Magnetic moments of Nd7Fe4B9 (C2/m)

The starting structure is that of La7Os4C9 (C2/m), with La replaced by Nd, Os replaced by Fe, and C replaced by B.

VASP relaxed the atoms and the lattice in PBE, with PBE PAW potentials (B, Fe_pv, Nd_3), a 520 eV cutoff, Gaussian smearing of 0.1 eV and 6×6×3 k-points along the computed cell's own vectors. The spins are collinear and spin–orbit coupling is left out, so no moment has an orbital part. An atom's moment is the part within a sphere round it, so the atoms' moments needn't add up to the cell's. In a test, such moments on V to Ni lay typically 0.2 to 0.4 μB from measured ordered moments. In a test, a search of spin orders like the one below ended with antiparallel spins for three in four known antiferromagnets, and with parallel ones for seven in eight ferromagnets.

Computing times, on virtual CPUs of a shared server
Method | k-points | Work | Runs | Total CPU time
PBE (VASP) | 6×6×3 | 1 cell of 20 atoms, relaxed | 5 | 10 h
A total includes any relaxation, mostly from another method's geometry, and further runs for band edges, spin states, other properties or references, whose cells and meshes can differ.

The 4f electrons of Nd are frozen in the core, as in Nd³⁺, so no computed moment includes theirs. By Hund's rules the free ion has 3.27 μB, from spin and orbit together, and a crystal's field can lower that. The PBE formation energy is against the pure elements, each relaxed by the same method, and has no fitted corrections. In a test on known compounds, such values lay typically 0.05 eV per atom from measured enthalpies, and over 0.18 in one case of ten. It doesn't show whether the crystal is stable against other compounds.

The crystal is monoclinic, C2/m (No. 12), with a = 12.342 Å, b = 5.301 Å, c = 12.112 Å, β = 114.8°. These and the sites are of the conventional cell, and the computed one has 20 atoms.

Element | Site | Position | Spin moment in PBE, without the 4f electrons of Nd (μB)
B | 4i | 0.6058, 0, 0.3017 | −0.03
B | 4i | 0.0984, 0, 0.8387 | 0.00
B | 4i | 0.3966, 0, 0.3893 | −0.03
B | 4i | 0.7641, 0, 0.1292 | 0.00
B | 2b | 0, 1/2, 0 | 0.00
Fe | 4i | 0.6231, 0, 0.1521 | 0.01
Fe | 4i | 0.5618, 0, 0.4362 | 0.65
Nd | 4i | 0.3591, 0, 0.1364 | 0.00
Nd | 4i | 0.1375, 0, 0.3224 | −0.03
Nd | 4i | 0.1406, 0, 0.6276 | −0.03
Nd | 2a | 0, 0, 0 | 0.00

Property | Method and value
Net spin moment of the 20-atom cell, without the 4f electrons of Nd | PBE gives 0.93 μB
Formation energy | PBE gives −0.006 eV/atom
Volume | PBE gives 17.98 Å³ per atom

In PBE the state given has parallel spins, and no gap or one of under 0.1 eV. Its spins started with sizes of 3 μB on Fe. The crystal was first relaxed from a start with parallel spins, and one other pattern of signs was then tried at that geometry. The first state is the one given. The other had no atom with a moment of 0.1 μB or more, with a net moment of 0.00 μB for this cell, and lay 3 meV per atom of Fe above it. So small a difference leaves the true order open. The relaxation kept the symmetry of the atoms and their starting spins. Any distortions of under 0.02 Å were then averaged out.